Computed properties of MnHgPI (P3m1)

This crystal was modelled from MnZnPI (P3m1; itself made from MnTe by substitution) by replacing Zn by Ni, then replacing Ni by Hg.

How was it computed?
We optimised the atoms and lattice with plane-wave PBE in GPAW, keeping the symmetry. We then ran r2SCAN (GPAW) on the result. For comparison we relaxed it with the machine-learned potential PET-OMat-S.

Computing times, on virtual CPUs of a shared server
Method | k-points | One run
PBE (GPAW) | 13×13×6 | 3.4 min on 8 CPUs
r2SCAN (GPAW) | 13×13×6 | 6.3 min on 8 CPUs
PET-OMat-S | n/a | under 1 s on 1 CPU
One run is the wall time to compute the 4-atom cell from scratch, at fixed geometry with those k-points, plus any analysis of its bands, orbitals and charges, which differs between methods.

An atom moved by 0.9 Å as the cell relaxed, so its bonds may not be those that it was built with. The cell's proportions changed by 39% as it relaxed. A machine-learned potential finds that this structure, once disturbed, distorts and gains at least 11 meV per atom. The density of states is a broadened average over interpolated bands, and can be 20% or more from the value at the Fermi level itself. The orbitals' densities at the program's own Fermi level add up to more than the PBE density of states. Two such values in three are over 10% too low, and some by half. The formation energy's elemental references include the I2 molecule, antiferromagnetic fcc Mn and orthorhombic P. Bulk MnHgPI was computed with parallel spins. At its relaxed geometry under PBE, one antiparallel start ends about 195 meV per magnetic atom higher, and no other order was tried.

Where are the atoms?
data_MnHgPI
_symmetry_space_group_name_H-M 'P3m1'
_symmetry_Int_Tables_number 156
_cell_length_a 3.659
_cell_length_b 3.659
_cell_length_c 9.183
_cell_angle_alpha 90
_cell_angle_beta 90
_cell_angle_gamma 120
loop_
_atom_site_label
_atom_site_fract_x
_atom_site_fract_y
_atom_site_fract_z
P1 0.6667 0.3333 0.8375
Mn1 0 0 0.9594
Hg1 0 0 0.5438
I1 0.3333 0.6667 0.1593

What is known of its stability?
At 0 K, PET-OMat-S finds a vibration that is very soft or unstable.

What does the calculation predict?
Method | Formation energy (eV/atom) | Spin moment per atom (μB) | Volume per atom (Å³) | Density of states at E_F (states/eV per atom)
PBE | −0.052 | 0.75 | 26.62 | 0.26
PET-OMat-S | −0.075 | n/a | 26.24 | n/a
r2SCAN | n/a | 0.75 | n/a | 0.23

It has no band gap in PBE.